Relaxed structures: Hg3STe2

In Hg3STe2, every Hg atom was replaced by Mg or Pb. Each began in the structure of Hg3STe2, and the atoms and the lattice relaxed within its symmetry.

Hg3STe2 (Imm2), relaxed in LDA (VASP):
{"group": "Imm2", "cell": {"a": 4.423, "b": 13.289, "c": 6.213}, "sites": [["Hg", "2a", 0, 0, 0.0045], ["Hg", "4d", 0, 0.3466, 0.9607], ["S", "2b", 0, 0.5, 0.7209], ["Te", "4d", 0, 0.1655, 0.7297]]}

Hg3STe2 (Imm2), relaxed in MS1 (VASP):
{"group": "Imm2", "cell": {"a": 4.489, "b": 13.455, "c": 6.295}, "sites": [["Hg", "2a", 0, 0, 0.9963], ["Hg", "4d", 0, 0.3449, 0.9643], ["S", "2b", 0, 0.5, 0.7236], ["Te", "4d", 0, 0.1661, 0.7289]]}

Hg3STe2 (Imm2), relaxed in r2SCAN+D3(BJ)+SOC (our DFT code):
{"group": "Imm2", "cell": {"a": 4.461, "b": 13.409, "c": 6.254}, "sites": [["Hg", "2a", 0, 0, 0.9973], ["Hg", "4d", 0, 0.3479, 0.0384], ["S", "2b", 0, 0.5, 0.28], ["Te", "4d", 0, 0.1661, 0.2698]]}

Hg3STe2 (Imm2), relaxed in HSE06 (our DFT code):
{"group": "Imm2", "cell": {"a": 4.497, "b": 13.512, "c": 6.315}, "sites": [["Hg", "2a", 0, 0, 0.9993], ["Hg", "4d", 0, 0.3476, 0.0377], ["S", "2b", 0, 0.5, 0.2785], ["Te", "4d", 0, 0.1661, 0.2703]]}

Hg3STe2 (Imm2), relaxed in B1WC (VASP):
{"group": "Imm2", "cell": {"a": 4.444, "b": 13.358, "c": 6.247}, "sites": [["Hg", "2a", 0, 0, 0.0028], ["Hg", "4d", 0, 0.347, 0.9615], ["S", "2b", 0, 0.5, 0.7209], ["Te", "4d", 0, 0.1658, 0.7298]]}

Hg3STe2 (Imm2), relaxed in rev-vdW-DF2 (CP2K):
{"group": "Imm2", "cell": {"a": 4.563, "b": 13.707, "c": 6.383}, "sites": [["Hg", "2a", 0, 0, 0.002], ["Hg", "4d", 0, 0.3494, 0.9625], ["S", "2b", 0, 0.5, 0.718], ["Te", "4d", 0, 0.1667, 0.7306]]}

Mg3STe2 (Imm2), relaxed in LDA (VASP):
{"group": "Imm2", "cell": {"a": 4.326, "b": 13.03, "c": 6.067}, "sites": [["Mg", "2a", 0, 0, 0.9827], ["Mg", "4d", 0, 0.3485, 0.0456], ["S", "2b", 0, 0.5, 0.28], ["Te", "4d", 0, 0.1638, 0.2699]]}

Mg3STe2 (Imm2), relaxed in MS1 (VASP):
{"group": "Imm2", "cell": {"a": 4.389, "b": 13.22, "c": 6.185}, "sites": [["Mg", "2a", 0, 0, 0.9834], ["Mg", "4d", 0, 0.3484, 0.0455], ["S", "2b", 0, 0.5, 0.278], ["Te", "4d", 0, 0.1637, 0.2706]]}

Mg3STe2 (Imm2), relaxed in r2SCAN+D3(BJ)+SOC (our DFT code):
{"group": "Imm2", "cell": {"a": 4.355, "b": 13.118, "c": 6.113}, "sites": [["Mg", "2a", 0, 0, 0.9831], ["Mg", "4d", 0, 0.3481, 0.0455], ["S", "2b", 0, 0.5, 0.2789], ["Te", "4d", 0, 0.1637, 0.2703]]}

Mg3STe2 (Imm2), relaxed in B1WC (VASP):
{"group": "Imm2", "cell": {"a": 4.348, "b": 13.102, "c": 6.106}, "sites": [["Mg", "2a", 0, 0, 0.017], ["Mg", "4d", 0, 0.3484, 0.9544], ["S", "2b", 0, 0.5, 0.7205], ["Te", "4d", 0, 0.1638, 0.73]]}

Pb3STe2 (Imm2), held on the lattice of Hg3STe2, relaxed in r2SCAN (our DFT code):
{"group": "Imm2", "cell": {"a": 4.508, "b": 13.543, "c": 6.309}, "sites": [["Pb", "2a", 0, 0, 0.9182], ["Pb", "4d", 0, 0.3824, 0.0286], ["S", "2b", 0, 0.5, 0.6473], ["Te", "4d", 0, 0.2173, 0.7418]]}

Pb3STe2 (Imm2), held on the lattice of Hg3STe2, relaxed in PBEsol (our DFT code):
{"group": "Imm2", "cell": {"a": 4.461, "b": 13.407, "c": 6.257}, "sites": [["Pb", "2a", 0, 0, 0.0865], ["Pb", "4d", 0, 0.3842, 0.9676], ["S", "2b", 0, 0.5, 0.351], ["Te", "4d", 0, 0.2197, 0.2605]]}

Pb3STe2 (Imm2), held on the lattice of Hg3STe2, relaxed in MS1 (VASP):
{"group": "Imm2", "cell": {"a": 4.491, "b": 13.462, "c": 6.292}, "sites": [["Pb", "2a", 0, 0, 0.9125], ["Pb", "4d", 0, 0.3834, 0.0314], ["S", "2b", 0, 0.5, 0.6471], ["Te", "4d", 0, 0.2181, 0.742]]}

Pb3STe2 (Imm2), held on the lattice of Hg3STe2, relaxed in HSE06 (our DFT code):
{"group": "Imm2", "cell": {"a": 4.497, "b": 13.514, "c": 6.315}, "sites": [["Pb", "2a", 0, 0, 0.0816], ["Pb", "4d", 0, 0.3817, 0.9712], ["S", "2b", 0, 0.5, 0.3526], ["Te", "4d", 0, 0.2176, 0.2585]]}

Pb3STe2 (Imm2), held on the lattice of Hg3STe2, relaxed in rev-vdW-DF2 (CP2K):
{"group": "Imm2", "cell": {"a": 4.566, "b": 13.712, "c": 6.378}, "sites": [["Pb", "2a", 0, 0, 0.9197], ["Pb", "4d", 0, 0.3825, 0.0267], ["S", "2b", 0, 0.5, 0.6489], ["Te", "4d", 0, 0.2167, 0.7422]]}
